Relaxed structures: CuZr

In CuZr, every Cu atom was replaced by Rh, Os, Ir or Pt. Each began in the structure of CuZr, and the atoms and the lattice relaxed within its symmetry.

IrZr (Pm-3m), unstable to distortion according to a learned potential, relaxed in PBE (Quantum ESPRESSO):
{"group": "Pm-3m", "cell": {"a": 3.303}, "sites": [["Ir", "1a", 0, 0, 0], ["Zr", "1b", 0.5, 0.5, 0.5]]}

RhZr (Pm-3m), held on the lattice of CuZr, relaxed in PBE (Quantum ESPRESSO):
{"group": "Pm-3m", "cell": {"a": 3.269}, "sites": [["Rh", "1a", 0, 0, 0], ["Zr", "1b", 0.5, 0.5, 0.5]]}
